Relaxed structures: LaAsTe3

A uniaxial stress strained LaAsTe3 along [100]. Positive strain is tensile. Indices refer to the conventional cell of the ordered crystal (P21/m). The atoms and the rest of the lattice relaxed, so that the only stress is the imposed one.

LaAsTe3 (P21/m), -1.5% uniaxial strain along [100], relaxed in PBE (VASP):
{"group": "P2_1/m", "cell": {"a": 5.945, "b": 7.312, "c": 7.313, "beta": 103.26}, "sites": [["As", "2e", 0.0809, 0.75, 0.587], ["La", "2e", 0.3002, 0.75, 0.2208], ["Te", "2e", 0.3437, 0.25, 0.358], ["Te", "4f", 0.2146, 0.0192, 0.8298]]}

LaAsTe3 (P21/m), +1.5% uniaxial strain along [100], relaxed in PBE (VASP):
{"group": "P2_1/m", "cell": {"a": 6.126, "b": 7.287, "c": 7.258, "beta": 103.57}, "sites": [["As", "2e", 0.0772, 0.75, 0.5889], ["La", "2e", 0.2984, 0.75, 0.2212], ["Te", "2e", 0.3387, 0.25, 0.3573], ["Te", "4f", 0.2148, 0.0198, 0.8321]]}

LaAsTe3 (P21/m), +3% uniaxial strain along [100], relaxed in PBE (VASP):
{"group": "P2_1/m", "cell": {"a": 6.217, "b": 7.281, "c": 7.235, "beta": 103.82}, "sites": [["As", "2e", 0.0745, 0.75, 0.5895], ["La", "2e", 0.2964, 0.75, 0.2214], ["Te", "2e", 0.3366, 0.25, 0.3573], ["Te", "4f", 0.2145, 0.0198, 0.8332]]}

LaAsTe3 (P21/m), +3% uniaxial strain along [100], other dimensions held, relaxed in PBE (VASP):
{"group": "P2_1/m", "cell": {"a": 6.217, "b": 7.299, "c": 7.296, "beta": 103.77}, "sites": [["As", "2e", 0.0759, 0.75, 0.5911], ["La", "2e", 0.2975, 0.75, 0.2215], ["Te", "2e", 0.3367, 0.25, 0.3591], ["Te", "4f", 0.2141, 0.0193, 0.8334]]}
